Relaxed structures: AgCNS

In AgCNS, a fraction x of the Ag atoms was replaced by Au. Every composition used one cell of 16 atoms with 4 of these sites, and the atoms and the lattice relaxed.

AgCNS (C2/c), relaxed in r2SCAN (VASP):
{"group": "C2/c", "cell": {"a": 8.665, "b": 8.096, "c": 8.15, "beta": 94.0}, "sites": [["Ag", "8f", 0.0956, 0.143, 0.099], ["C", "8f", 0.1415, 0.3925, 0.613], ["N", "8f", 0.0561, 0.2966, 0.5489], ["S", "8f", 0.241, 0.0296, 0.7987]]}

AgCNS (C2/c), relaxed in PBEsol (VASP):
{"group": "C2/c", "cell": {"a": 8.95, "b": 7.912, "c": 7.836, "beta": 96.02}, "sites": [["Ag", "8f", 0.0927, 0.1402, 0.0991], ["C", "8f", 0.1477, 0.3986, 0.6041], ["N", "8f", 0.0604, 0.3002, 0.5405], ["S", "8f", 0.2325, 0.0385, 0.8078]]}

AgCNS (C2/c), relaxed in HSE06 (VASP):
{"group": "C2/c", "cell": {"a": 9.121, "b": 8.299, "c": 8.586, "beta": 98.69}, "sites": [["Ag", "8f", 0.0961, 0.1582, 0.1071], ["C", "8f", 0.1425, 0.3866, 0.6119], ["N", "8f", 0.0551, 0.2979, 0.547], ["S", "8f", 0.2371, 0.0156, 0.7985]]}

AgAuC2N2S2 (Cc), relaxed in PBEsol (VASP):
{"group": "Cc", "cell": {"a": 8.835, "b": 8.38, "c": 7.999, "beta": 98.84}, "sites": [["Ag", "4a", 0.0806, 0.1261, 0.0877], ["Au", "4a", 0.417, 0.3483, 0.8959], ["C", "4a", 0.1417, 0.383, 0.6245], ["C", "4a", 0.3589, 0.1112, 0.3793], ["N", "4a", 0.0587, 0.293, 0.5436], ["N", "4a", 0.4446, 0.2066, 0.448], ["S", "4a", 0.2449, 0.0278, 0.7879], ["S", "4a", 0.2537, 0.4844, 0.2332]]}

AgAuC2N2S2 (Cc), relaxed in HSE06 (VASP):
{"group": "Cc", "cell": {"a": 9.38, "b": 9.005, "c": 8.649, "beta": 103.64}, "sites": [["Ag", "4a", 0.0763, 0.1442, 0.097], ["Au", "4a", 0.4189, 0.339, 0.8984], ["C", "4a", 0.1454, 0.369, 0.6272], ["C", "4a", 0.356, 0.1233, 0.3736], ["N", "4a", 0.0634, 0.2892, 0.5458], ["N", "4a", 0.4357, 0.2111, 0.4461], ["S", "4a", 0.2488, 0.0056, 0.7752], ["S", "4a", 0.2556, 0.4909, 0.7365]]}

AgAu3C4N4S4 (P1), relaxed in PBEsol (VASP):
16
Lattice="4.4662 -4.2668 -0.2735 4.3925 4.1878 -0.2781 -0.9677 0.0111 8.1045" pbc="T T T"
N 4.905 1.73 0.061
Ag 4.987 -3.129 0.503
C 5.547 0.961 0.674
S 6.407 -0.18 1.489
S 2.025 -0.18 2.008
C 2.841 0.984 2.804
Au 3.347 -3.025 3.015
N 3.466 1.781 3.406
N 4.454 -1.819 4.119
Au 4.547 3.003 4.514
C 5.086 -1.062 4.757
S 5.927 0.063 5.609
S 1.466 0.157 6.068
C 2.327 -0.996 6.868
Au 2.823 2.945 7.064
N 2.975 -1.777 7.463

AgAu3C4N4S4 (P1), relaxed in HSE06 (VASP):
16
Lattice="4.8087 -4.6312 -0.4989 4.6944 4.5071 -0.4709 -1.4018 0.0437 8.6079" pbc="T T T"
N 5.28 1.865 -0.148
Ag 5.32 -3.236 0.345
C 5.949 1.137 0.459
S 6.847 0.024 1.273
S 2.06 0.026 2.007
C 2.881 1.16 2.843
Au 3.485 -3.146 3.004
N 3.502 1.928 3.46
N 4.638 -1.993 4.149
Au 4.637 3.115 4.583
C 5.269 -1.278 4.812
S 6.104 -0.183 5.708
S 1.272 -0.047 6.307
C 2.123 -1.174 7.154
Au 2.685 3.079 7.371
N 2.759 -1.92 7.779

AuCNS (C2/c), relaxed in PBEsol (VASP):
{"group": "C2/c", "cell": {"a": 8.907, "b": 8.525, "c": 8.168, "beta": 100.78}, "sites": [["Au", "8f", 0.0803, 0.1452, 0.097], ["C", "8f", 0.1408, 0.3775, 0.6315], ["N", "8f", 0.061, 0.2874, 0.5477], ["S", "8f", 0.246, 0.4882, 0.243]]}

AuCNS (C2/c), relaxed in HSE06 (VASP):
{"group": "C2/c", "cell": {"a": 9.599, "b": 9.287, "c": 8.709, "beta": 105.57}, "sites": [["Au", "8f", 0.0816, 0.1609, 0.0938], ["C", "8f", 0.1438, 0.3653, 0.6349], ["N", "8f", 0.0639, 0.2871, 0.5507], ["S", "8f", 0.2498, 0.4847, 0.748]]}
